Relaxed structures: InAl3N4

In InAl3N4, one In atom in 4 was replaced by Sc or Sn. All runs used one cell of 32 atoms, in which the atoms and the lattice relaxed.

Sn substituting for In in InAl3N4 (Pm), 1 in 4, relaxed in PBE (VASP):
32
Lattice="-5.2348 0 5.6141 5.2841 0 5.6598 -5.2594 6.4459 -0.0229" pbc="T T T"
N -4.527 4.875 0.759
Sn -0.012 0 1.914
N -2.206 3.227 1.873
Al -2.62 0 3.79
Al 2.674 0 3.813
Al -2.613 3.219 3.782
N 0.739 0 3.918
N -4.534 3.213 3.915
N 0.726 3.233 3.938
Al -5.227 1.608 4.668
N -1.923 1.607 4.676
Al 0.027 1.625 4.696
N -7.183 4.839 4.653
Al -5.232 4.82 4.673
N -1.915 4.829 4.676
Al 0.032 4.838 4.691
N -4.503 1.57 6.395
N 0.754 1.622 6.397
N -4.505 4.824 6.374
Al -2.61 1.607 6.523
Al 2.622 1.629 6.53
Al -7.869 4.839 6.501
Al -2.638 4.817 6.507
N -2.165 0 7.519
In 0.027 0 7.53
N 3.091 0 7.52
In -5.248 3.22 7.526
N -2.181 3.219 7.51
In 0.012 3.226 7.549
Al -2.588 3.227 9.419
N 0.742 0 9.558
N -1.89 1.617 10.313
